Pd4Te3SeS4 (P1)

This crystal was derived from PdSeS (Pca21; itself made from PdSe2 by substitution) by replacing 75% of the Se by Te in an ordered pattern.

Method
We optimised the atoms and lattice with plane-wave PBEsol in VASP.

Computing times, on virtual CPUs of a shared server
Method | k-points | One run
PBEsol (VASP) | 4×5×4 | 3.5 min on 2 CPUs
One run is the wall time to compute the 12-atom cell from scratch, at fixed geometry with those k-points, plus any analysis of its bands, orbitals and charges, which differs between methods.

The formation energy's elemental references include the S8 molecule.

Structure
The crystal is triclinic (P1). Its primitive cell in POSCAR format:
Pd4Te3SeS4
1.0
5.9392 -0.0082 0.0114
0.008 -5.8443 -0.0189
-0.018 -0.0313 -7.2415
S Te Se Pd
4 3 1 4
Direct
0.374 0.1302 0.9255
0.6261 0.8765 0.4006
0.1293 0.1384 0.4022
0.8743 0.8618 0.9087
0.1104 0.6331 0.1134
0.89 0.3603 0.6075
0.3904 0.6488 0.6069
0.6111 0.3544 0.0905
0.9974 0.767 0.4812
0.4987 0.2442 0.4848
0.5032 0.7514 0.9892
0.995 0.2339 0.9896

Stability
Its PBEsol energy of mixing from PdSeS and PdTeS in the Pca21 structure is +7 meV/atom.

Properties
Property | PBEsol
Formation energy (eV/atom) | −0.282
Volume per atom (Å³) | 20.95

It has no band gap in PBEsol. The machine-learned potential PET-OMat-S has no result, as it relaxes the crystal to another structure.